Computed properties of Pt3Ti2NiAl9 (R3)

This crystal was modelled from PtNiAl3 (P3m1; itself made from Al3Ni2 by substitution) by replacing 66.7% of the Ni by Ti in an ordered pattern.

Method
We optimised the atoms and lattice with plane-wave r2SCAN in VASP, keeping the symmetry. We then ran WC (GPAW) on the result. For comparison we relaxed it with PBEsol (VASP) and the machine-learned potential SevenNet-l3i5.

Computing times, on virtual CPUs of a shared Intel Xeon server
Method | k-points | One run
r2SCAN (VASP) | 6×6×6 | not given
PBEsol (VASP) | 6×6×6 | not given
WC (GPAW) | 6×6×6 | 4.2 min on 6 CPUs
LAK (VASP) | 6×6×6 | not given
SevenNet-l3i5 | n/a | under 1 s on 1 CPU
One run is the wall time to compute the 15-atom cell from scratch, at fixed geometry with those k-points, plus any analysis of its bands, orbitals and charges, which differs between methods.

The properties listed below are for a state with no moment on Ni. The density of states is a broadened average over interpolated bands, and can be 20% or more from the value at the Fermi level itself.

Properties
Property | Method and value
Formation energy (eV/atom) | r2SCAN gives −0.592, PBEsol gives −0.545, SevenNet-l3i5 gives −0.654
Volume per atom (Å³) | r2SCAN gives 16.46, PBEsol gives 16.34, SevenNet-l3i5 gives 16.49
Bulk modulus (GPa) | SevenNet-l3i5 gives 104
Density of states within 0.4 eV of E_F (states/eV per atom) | r2SCAN gives 0.46, PBEsol gives 0.52, WC gives 0.52

It has no band gap in r2SCAN.

Stability
At 0 K, SevenNet-l3i5 finds no imaginary vibration at the zone centre. Its r2SCAN energy of mixing from PtNiAl3 and PtTiAl3 in the P3m1 structure is +63 meV/atom.

Structure
data_Pt3Ti2NiAl9
_symmetry_space_group_name_H-M 'R3'
_symmetry_Int_Tables_number 146
_cell_length_a 7.403
_cell_length_b 7.403
_cell_length_c 15.606
_cell_angle_alpha 90
_cell_angle_beta 90
_cell_angle_gamma 120
loop_
_atom_site_label
_atom_site_fract_x
_atom_site_fract_y
_atom_site_fract_z
Al1 0.3555 0.0262 0.0067
Al2 0.0098 0.6626 0.2079
Al3 0 0 0.7831
Al4 0 0 0.1237
Al5 0 0 0.4584
Ti1 0 0 0.9529
Ti2 0 0 0.2913
Ni1 0 0 0.6132
Pt1 0.3212 0.3382 0.0445